HfZrTa2O8 (C222)

This crystal was derived from HfZrTi2O8 (C222; itself made from TiO2 by substitution) by replacing Ti by Ta.

How was it computed?
We optimised the atoms and lattice with plane-wave PBE in VASP, keeping the symmetry. For comparison we relaxed it with the machine-learned potential CHGNet 0.3.0.

Computing times, on virtual CPUs of a shared server
Method | k-points | One run
PBE (VASP) | 7×7×6 | 2.7 min on 2 CPUs
CHGNet 0.3.0 | n/a | under 1 s on 1 CPU
One run is the wall time to compute the 12-atom cell from scratch, at fixed geometry with those k-points, plus any analysis of its bands, orbitals and charges, which differs between methods.

A machine-learned potential finds that this structure, once disturbed, distorts and gains at least 26 meV per atom.

Where are the atoms?
The crystal is orthorhombic (C222). Its primitive cell in POSCAR format:
HfZrTa2O8
1.0
5.0459 0 2.8605
-5.0459 0 2.8605
0 -5.7225 0
O Ta Zr Hf
8 2 1 1
Direct
0.7118 0.2882 0.5
0.2034 0.296 0.7446
0.2882 0.7118 0.5
0.7966 0.704 0.7446
0.2194 0.7806 0
0.704 0.7966 0.2554
0.7806 0.2194 0
0.296 0.2034 0.2554
0 0.5 0.754
0.5 0 0.246
0 0 0
0.5 0.5 0.5

What is known of its stability?
At 0 K, CHGNet 0.3.0 finds no imaginary vibration at the zone centre.

What does the calculation predict?
Property | PBE | CHGNet 0.3.0
Formation energy (eV/atom) | −2.962 | n/a
Volume per atom (Å³) | 13.77 | 13.90
Bulk modulus (GPa) | n/a | 124

It has no band gap in PBE, and the states at the Fermi level are mainly Ta d.